Relaxed structures: Sn3Sb2Se6

In Sn3Sb2Se6, one Sn atom in 9 (site 2 of 2) was replaced by Al or Cu. All runs used one cell of 33 atoms, in which the atoms and the lattice relaxed.

Al substituting for Sn (site 2 of 2) in Sn3Sb2Se6 (P-31m), 1 in 9, relaxed in r2SCAN (VASP):
{"group": "R32", "cell": {"a": 12.117, "c": 22.575}, "sites": [["Al", "3b", 0, 0, 0.5], ["Sb", "3a", 0, 0, 0], ["Sb", "6c", 0, 0, 0.3561], ["Sb", "9d", 0, 0.3303, 0], ["Se", "18f", 0.0955, 0.8958, 0.429], ["Se", "18f", 0.104, 0.5433, 0.7376], ["Se", "18f", 0.1059, 0.5483, 0.4142], ["Sn", "6c", 0, 0, 0.1896], ["Sn", "9d", 0, 0.6592, 0], ["Sn", "9e", 0, 0.3377, 0.5]]}

Al substituting for Sn (site 2 of 2) in Sn3Sb2Se6 (P-31m), 1 in 9, relaxed in PBEsol (VASP):
{"group": "R32", "cell": {"a": 11.966, "c": 21.735}, "sites": [["Al", "3a", 0, 0, 0], ["Sb", "3b", 0, 0, 0.5], ["Sb", "6c", 0, 0, 0.1604], ["Sb", "9e", 0, 0.337, 0.5], ["Se", "18f", 0.1018, 0.2043, 0.9261], ["Se", "18f", 0.1023, 0.2165, 0.2458], ["Se", "18f", 0.1055, 0.2239, 0.5768], ["Sn", "6c", 0, 0, 0.3304], ["Sn", "9d", 0, 0.3313, 0], ["Sn", "9e", 0, 0.6583, 0.5]]}

Cu substituting for Sn (site 2 of 2) in Sn3Sb2Se6 (P-31m), 1 in 9, relaxed in r2SCAN (VASP):
{"group": "R32", "cell": {"a": 12.222, "c": 21.69}, "sites": [["Cu", "3b", 0, 0, 0.5], ["Sb", "3a", 0, 0, 0], ["Sb", "6c", 0, 0, 0.358], ["Sb", "9d", 0, 0.3338, 0], ["Se", "18f", 0.102, 0.224, 0.0761], ["Se", "18f", 0.1032, 0.8916, 0.4238], ["Se", "18f", 0.1076, 0.2245, 0.7481], ["Sn", "6c", 0, 0, 0.1828], ["Sn", "9d", 0, 0.661, 0], ["Sn", "9e", 0, 0.3397, 0.5]]}

Cu substituting for Sn (site 2 of 2) in Sn3Sb2Se6 (P-31m), 1 in 9, relaxed in PBEsol (VASP):
{"group": "R32", "cell": {"a": 12.044, "c": 21.295}, "sites": [["Cu", "3a", 0, 0, 0], ["Sb", "3b", 0, 0, 0.5], ["Sb", "6c", 0, 0, 0.1584], ["Sb", "9e", 0, 0.3412, 0.5], ["Se", "18f", 0.1029, 0.2095, 0.9222], ["Se", "18f", 0.1035, 0.2171, 0.2462], ["Se", "18f", 0.1058, 0.2219, 0.5795], ["Sn", "6c", 0, 0, 0.3319], ["Sn", "9d", 0, 0.3317, 0], ["Sn", "9e", 0, 0.6615, 0.5]]}
